Crystal record: Li6S5O (P3)

Li6S5O was modelled from Na6S5O (P3; itself made from NaS by substitution) by replacing Na by Li.

Method
PBEsol: plane-wave DFT (Quantum ESPRESSO), gave the structure
MACE-MPA-0: machine-learned potential, relaxed for itself
SCAN: meta-GGA DFT (VASP), at the PBEsol geometry
RPBE: plane-wave DFT (VASP), at the PBEsol geometry

Computing times, on virtual CPUs of a shared server
Method | k-points | One run
PBEsol (Quantum ESPRESSO) | 4×4×5 | 2.8 min on 1 CPU
RPBE (VASP) | 4×4×5 | not given
SCAN (VASP) | 4×4×5 | not given
MACE-MPA-0 | n/a | under 1 s on 1 CPU
One run is the wall time to compute the 12-atom cell from scratch, at fixed geometry with those k-points, plus any analysis of its bands, orbitals and charges, which differs between methods.

A machine-learned potential finds that this structure, once disturbed, distorts and gains at least 5 meV per atom. The formation energy's elemental references include the S8 molecule.

Structure
The crystal is trigonal, P3 (No. 143), with a = 6.582 Å, c = 4.943 Å. Its sites are O 1b (1/3, 2/3, 0.017); Li 3d (0.0519, 0.3697, 0.972), 3d (0.3501, 0.3189, 0.458); S 1a (0, 0, 0.241), 1a (0, 0, 0.675), 1b (1/3, 2/3, 0.368), 1c (2/3, 1/3, 0.740), 1c (2/3, 1/3, 0.168).

Stability
At 0 K, MACE-MPA-0 finds no imaginary vibration in a supercell of 24 atoms.

Properties
Band gap (eV): PBEsol gives 0.32, SCAN gives 0.74, RPBE gives 0.49
Formation energy (eV/atom): PBEsol gives −1.061, MACE-MPA-0 gives −1.038
Volume per atom (Å³): PBEsol gives 15.46, MACE-MPA-0 gives 16.24
Bulk modulus (GPa): MACE-MPA-0 gives 30
Harmonic-mean hole mass (m_e): PBEsol gives 0.86, RPBE gives 0.90

In PBEsol the gap is indirect; the valence edge is mainly S p; the conduction edge is mainly S p.